Crystal record: Li2MgAg (Pmmm)

Li2MgAg was built from LiHg (Pm-3m) by replacing Hg by Mg, then making a 3 + 3 superlattice of Mg and Ag (110) planes.

Method
The geometry is from PBE (420 eV cutoff) under symmetry constraints. Values from the machine-learned potential SevenNet-0 follow a separate relaxation.

Computing times, on virtual CPUs of a shared Intel Xeon (Granite Rapids) server
Method | k-points | One run
PBE | 9×7×2 | 87 s on 1 CPU
SevenNet-0 | n/a | under 1 s on 1 CPU
One run is the wall time to compute the 12-atom cell from scratch, at fixed geometry with those k-points, plus any analysis of its bands, orbitals and charges, which differs between methods.

The cell's proportions changed by 30% as it relaxed. The density of states is a broadened average over interpolated bands, and can be 20% or more from the value at the Fermi level itself. PBE: This metal's shear constants change too much with the k-mesh or smearing to give. A review of the runs doubts the density of states from PBE, as the k-mesh, or the interpolation on it, may be too coarse.

Structure
The crystal is orthorhombic, Pmmm (No. 47), with a = 3.930 Å, b = 4.278 Å, c = 12.899 Å. Its sites are Li 2t (1/2, 1/2, 0.1481), 1h (1/2, 1/2, 1/2), 1b (1/2, 0, 0), 2s (1/2, 0, 0.3166); Ag 2q (0, 0, 0.1594), 1e (0, 1/2, 0); Mg 1c (0, 0, 1/2), 2r (0, 1/2, 0.3161).

Stability
At 0 K, PBE finds no imaginary vibration at the zone centre, though SevenNet-0 finds it unstable, with imaginary vibration in a supercell of 48 atoms (down to 81i cm⁻¹).

Properties
Property | Method and value
Formation energy (eV/atom) | PBE gives −0.149, SevenNet-0 gives −0.139
Volume per atom (Å³) | PBE gives 18.07, SevenNet-0 gives 18.15
Bulk modulus (GPa) | PBE gives 31, SevenNet-0 gives 30
Density of states within 0.4 eV of E_F (states/eV per atom) | PBE gives 0.33

It has no band gap in PBE, and the states at the Fermi level are mainly Li s and Mg s.

Experiment
A sample of this composition has been made, with a cell that fits Fm-3m (Weiss et al., 1968).